Relaxed structures: CuRh2Se4

Biaxial strain was applied to CuRh2Se4 in the (110) plane. Positive strain is tensile. Indices refer to the conventional cell of the ordered crystal (Fd-3m). The atoms and the rest of the lattice relaxed, so that the only stress is the imposed one.

CuRh2Se4 (Fd-3m), relaxed in PBEsol (VASP):
{"group": "Fd-3m", "origin": 2, "cell": {"a": 10.227}, "sites": [["Cu", "8b", 0.125, 0.125, 0.625], ["Rh", "16c", 0, 0, 0], ["Se", "32e", 0.0092, 0.0092, 0.2408]]}

CuRh2Se4 (Fd-3m), -1% biaxial strain in the (110) plane, relaxed in PBEsol (VASP):
{"group": "Imma", "cell": {"a": 7.159, "b": 7.328, "c": 10.124}, "sites": [["Cu", "4e", 0, 0.25, 0.8722], ["Rh", "4b", 0, 0, 0.5], ["Rh", "4c", 0.25, 0.25, 0.25], ["Se", "8h", 0, 0.0192, 0.2576], ["Se", "8i", 0.23, 0.25, 0.4927]]}

CuRh2Se4 (Fd-3m), -0.5% biaxial strain in the (110) plane, relaxed in PBEsol (VASP):
{"group": "Imma", "cell": {"a": 7.195, "b": 7.28, "c": 10.175}, "sites": [["Cu", "4e", 0, 0.25, 0.8736], ["Rh", "4b", 0, 0, 0.5], ["Rh", "4c", 0.25, 0.25, 0.25], ["Se", "8h", 0, 0.0188, 0.2584], ["Se", "8i", 0.2308, 0.25, 0.4918]]}

CuRh2Se4 (Fd-3m), +0.5% biaxial strain in the (110) plane, relaxed in PBEsol (VASP):
{"group": "Imma", "cell": {"a": 7.182, "b": 7.268, "c": 10.278}, "sites": [["Cu", "4e", 0, 0.25, 0.8736], ["Rh", "4b", 0, 0, 0.5], ["Rh", "4c", 0.25, 0.25, 0.25], ["Se", "8h", 0, 0.0176, 0.2602], ["Se", "8i", 0.232, 0.25, 0.49]]}

CuRh2Se4 (Fd-3m), +1% biaxial strain in the (110) plane, relaxed in PBEsol (VASP):
{"group": "Imma", "cell": {"a": 7.133, "b": 7.304, "c": 10.329}, "sites": [["Cu", "4e", 0, 0.25, 0.8723], ["Rh", "4b", 0, 0, 0.5], ["Rh", "4c", 0.25, 0.25, 0.25], ["Se", "8h", 0, 0.0168, 0.2612], ["Se", "8i", 0.2324, 0.25, 0.4892]]}

CuRh2Se4 (Fd-3m), +1% biaxial strain in the (110) plane, other dimensions held, relaxed in PBEsol (VASP):
{"group": "Imma", "cell": {"a": 7.231, "b": 7.304, "c": 10.329}, "sites": [["Cu", "4e", 0, 0.25, 0.8739], ["Rh", "4b", 0, 0, 0.5], ["Rh", "4c", 0.25, 0.25, 0.25], ["Se", "8h", 0, 0.0187, 0.2605], ["Se", "8i", 0.2309, 0.25, 0.4897]]}
